Hexagonal AuCuIn2O4 from first principles

AuCuIn2O4 was modelled from AuCuGa2O4 (P-6m2) by replacing Ga by In.

Method
r2SCAN: meta-GGA DFT (our DFT code), gave the structure
HSE06: hybrid DFT (VASP), at the r2SCAN geometry

Computing times, on virtual CPUs of a shared AMD EPYC server
Method | k-points | One run
r2SCAN (our DFT code) | 9×9×2 | 32 s on 1 CPU
TASK (VASP) | 9×9×2 | not given
LAK (VASP) | 9×9×2 | not given
SCAN0 (VASP) | 5×5×1 | not given
HSE06 (VASP) | 5×5×1 | not given
One run is the wall time to compute the 8-atom cell from scratch, at fixed geometry with those k-points, plus any analysis of its bands, orbitals and charges, which differs between methods.

For the thermal conductivity, force constants were fitted to randomly displaced supercells, with k-meshes of their own, for the phonons' Boltzmann equation with three-phonon, four-phonon and isotope scattering. The crystal is perfect, ordered and at its 0 K volume, and conduction and scattering by electrons are left out. With r2SCAN or PBEsol, half of about 90 measured crystals came within a fifth and nine in ten within a factor of 2, not counting the softest and most anharmonic, for which no value is given. A random alloy can conduct several times less than an ordered one, and tens of times less if its masses differ widely. A learned potential lacks long-range dipole forces, and is typically 10 to 25% from DFT.

Structure
The crystal is hexagonal (P-6m2). Its primitive cell in POSCAR format:
AuCuIn2O4
1.0
3.3135 0 0
-1.6568 2.8696 0
0 0 11.9561
O Cu In Au
4 1 2 1
Direct
0 0 0.1529
0 0 0.8471
0.3333 0.6667 0.3285
0.3333 0.6667 0.6715
0 0 0
0.6667 0.3333 0.2413
0.6667 0.3333 0.7587
0.3333 0.6667 0.5

Properties
Property | r2SCAN | HSE06
Band gap (eV) | 0.50 | 1.32
Formation energy (eV/atom) | −1.249 | n/a
Volume per atom (Å³) | 14.21 | n/a
Mean lattice thermal conductivity at 300 K (W/(m K)) | 21.0 | n/a

In r2SCAN the gap is indirect. SCAN0 typically makes a semiconductor's gap 0.7 eV too wide. The hybrid SCAN0 in the program VASP disagrees on the band gap, giving 2.17 eV. The machine-learned potential PET-MAD-S 1.6 disagrees on the mean lattice thermal conductivity at 300 K, giving 13.0 W/(m K).

Stability
At 0 K, r2SCAN finds no imaginary vibration at the zone centre.